Relaxed structures: Ag14GaGe

One point defect at a time was put into Ag14GaGe: Ga interstitial; N interstitial. The perfect cell has 32 atoms. Its lattice was held, and the atoms relaxed.

A neutral Ga interstitial in Ag14GaGe (Amm2), 32-atom cell, relaxed in r2SCAN:
33
Lattice="0 -5.883 0 9.394 0 0 0 0 9.996" pbc="T T T"
Ag 4.635 -4.522 0.291
Ag 4.737 -1.474 0.803
Ag 2.392 -3.002 1.609
Ag 7.054 -2.978 1.649
Ag 7.084 -0.049 1.643
Ag 2.398 -0.038 1.676
Ag 9.388 -4.458 2.447
Ag 9.351 -1.529 2.419
Ge 5.066 -4.572 2.672
Ga 4.564 -2.324 3.316
Ag 2.113 -1.595 4.115
Ag 6.998 -1.489 4.138
Ag 2.172 -4.371 4.173
Ag 7.094 -4.438 4.271
Ga 4.129 -0.091 4.281
Ag 9.309 -2.954 5.003
Ag 9.345 -0.059 4.97
Ag 4.815 -1.702 6.008
Ag 4.789 -4.458 6.183
Ag 2.34 -2.997 6.646
Ag 2.396 -0.078 6.598
Ag 7.153 -3.005 6.737
Ag 7.102 -0.098 6.701
Ag 0.031 -4.496 7.429
Ag 0.073 -1.514 7.491
Ga 4.745 -0.221 8.277
Ge 4.728 -2.877 8.352
Ag 2.254 -4.49 9.064
Ag 7.154 -4.493 9.147
Ag 2.395 -1.509 9.147
Ag 7.109 -1.528 9.182
Ag 0.036 -3 9.955
Ag 0.052 -0.071 9.977

A neutral Ga interstitial in Ag14GaGe (Amm2), 32-atom cell, relaxed in PBEsol:
33
Lattice="0 -5.8135 0 9.2801 0 0 0 0 9.8856" pbc="T T T"
Ag 4.53 -4.108 0.303
Ag 4.706 -1.283 0.909
Ag 6.965 -2.953 1.627
Ag 2.37 -2.923 1.647
Ag 7.196 -0.123 1.558
Ag 2.357 -5.808 1.688
Ag 0.025 -4.402 2.449
Ag 0.01 -1.557 2.431
Ge 5.239 -4.776 2.479
Ga 4.462 -2.633 3.411
Ga 4.048 -0.176 4.024
Ag 6.856 -1.456 4.065
Ag 7.012 -4.363 4.223
Ag 2.161 -4.34 4.193
Ag 2.077 -1.604 4.156
Ag 9.205 -0.072 4.933
Ag 9.172 -2.928 4.978
Ag 4.666 -4.387 5.926
Ag 4.698 -1.581 5.919
Ag 2.305 -2.969 6.634
Ag 6.999 -2.962 6.643
Ag 2.34 -0.083 6.573
Ag 6.963 -0.074 6.626
Ag 9.274 -4.442 7.36
Ag 0.048 -1.512 7.418
Ge 4.71 -2.764 8.147
Ga 4.652 -0.038 8.231
Ag 2.218 -4.463 8.986
Ag 7.036 -4.456 9.055
Ag 2.43 -1.525 9.085
Ag 6.984 -1.532 9.052
Ag 0.096 -0.112 9.836
Ag 0.033 -2.983 9.858

A neutral N interstitial in Ag14GaGe (Amm2), 32-atom cell, relaxed in r2SCAN:
33
Lattice="0 -5.883 0 9.394 0 0 0 0 9.996" pbc="T T T"
Ag 4.646 -4.5 0.547
Ag 4.62 -1.534 0.857
Ag 2.24 -2.988 1.59
Ag 6.995 -2.999 1.632
Ag 2.222 -0.066 1.583
Ag 7.012 -0.051 1.624
Ag 9.313 -4.462 2.443
Ag 9.36 -1.526 2.443
N 3.94 -4.446 2.75
Ge 4.791 -0.176 3.243
Ga 4.851 -2.9 3.403
Ag 2.349 -1.514 4.081
Ag 2.186 -4.45 4.207
Ag 7.008 -4.483 4.174
Ag 7.084 -1.546 4.16
Ag 9.356 -2.978 4.967
Ag 9.351 -0.069 4.96
Ag 4.623 -1.466 5.774
Ag 4.635 -4.428 5.939
Ag 2.287 -2.951 6.638
Ag 2.292 -0.048 6.644
Ag 6.984 -2.973 6.651
Ag 6.976 -0.045 6.653
Ag 9.331 -4.452 7.421
Ag 9.318 -1.51 7.46
Ge 4.639 -2.892 8.313
Ga 4.643 -0.092 8.263
Ag 2.259 -4.455 9.082
Ag 7.005 -4.458 9.109
Ag 2.309 -1.499 9.116
Ag 6.956 -1.502 9.146
Ag 9.321 -2.981 9.923
Ag 9.321 -0.038 9.917

A neutral N interstitial in Ag14GaGe (Amm2), 32-atom cell, relaxed in PBEsol:
33
Lattice="0 -5.8135 0 9.2801 0 0 0 0 9.8856" pbc="T T T"
Ag 4.596 -4.435 0.556
Ag 4.562 -1.509 0.849
Ag 6.899 -2.96 1.613
Ag 2.219 -2.946 1.574
Ag 2.206 -0.058 1.57
Ag 6.916 -0.05 1.605
Ag 9.2 -4.406 2.414
Ag 9.245 -1.505 2.416
N 3.875 -4.396 2.687
Ge 4.754 -0.166 3.258
Ga 4.78 -2.857 3.388
Ag 2.33 -1.494 4.037
Ag 2.17 -4.398 4.149
Ag 6.922 -4.423 4.12
Ag 6.994 -1.524 4.109
Ag 9.245 -2.942 4.91
Ag 9.241 -0.065 4.904
Ag 4.571 -1.464 5.744
Ag 4.577 -4.389 5.829
Ag 2.261 -2.923 6.564
Ag 6.896 -2.942 6.574
Ag 2.266 -0.049 6.57
Ag 6.892 -0.046 6.576
Ag 9.219 -4.402 7.34
Ag 9.204 -1.494 7.379
Ge 4.579 -2.895 8.208
Ga 4.585 -0.069 8.173
Ag 2.232 -4.403 8.986
Ag 6.921 -4.405 9.005
Ag 2.288 -1.484 9.013
Ag 6.858 -1.488 9.04
Ag 9.207 -2.946 9.815
Ag 9.208 -0.041 9.809
